Hexagonal ScCuIn from first principles

The starting structure is a calculated one from the Alexandria database (agm002184353).

Method
We optimised the atoms and lattice with plane-wave r2SCAN in our DFT code, keeping the symmetry. We then ran the hybrid HSE06 (our DFT code) on the result. For comparison we relaxed it with PBEsol (our DFT code) and the machine-learned potential PET-OMat-S.

Computing times, on virtual CPUs of a shared AMD EPYC server
Method | k-points | One run
r2SCAN (our DFT code) | 10×10×6 | 51 s on 1 CPU
r2SCAN (GPAW) | 10×10×6 | not given
PBEsol (our DFT code) | 10×10×6 | 26 s on 1 CPU
r2SCAN+SOC (our DFT code) | 10×10×6 | 71 s on 1 CPU
HSE06 (our DFT code) | 10×10×6 | 51 s on 8 CPUs
HISS (our DFT code) | 10×10×6 | 43 s on 8 CPUs
PET-OMat-S | n/a | under 1 s on 1 CPU
One run is the wall time to compute the 6-atom cell from scratch, at fixed geometry with those k-points, plus any analysis of its bands, orbitals and charges, which differs between methods.

HSE06 tends to make a metal's bands too wide and its moments too large, so a GGA is often nearer to measurement. The density of states is a broadened average over interpolated bands, and can be 20% or more from the value at the Fermi level itself.

Structure
Hexagonal, P63/mmc (No. 194), with a = 4.500 Å, c = 6.397 Å
Sc 2a (0, 0, 0)
Cu 2c (1/3, 2/3, 1/4)
In 2d (2/3, 1/3, 1/4)

Stability
At 0 K, PBEsol finds no imaginary vibration at the zone centre.

Properties
Property | Method and value
Formation energy (eV/atom) | r2SCAN gives −0.397, PBEsol gives −0.362, PET-OMat-S gives −0.335
Volume per atom (Å³) | r2SCAN gives 18.70, PBEsol gives 18.15, PET-OMat-S gives 18.95
Bulk modulus (GPa) | PBEsol gives 90, PET-OMat-S gives 80
Density of states at E_F (states/eV per atom) | r2SCAN gives 0.69, HSE06 gives 0.51, PBEsol gives 0.74
Shear modulus (GPa) | PBEsol gives 46, PET-OMat-S gives 38
Debye temperature from elasticity (K) | PBEsol gives 327, PET-OMat-S gives 301

It has no band gap in r2SCAN, and the states at the Fermi level are mainly Sc d. It has none in HSE06 or HISS either.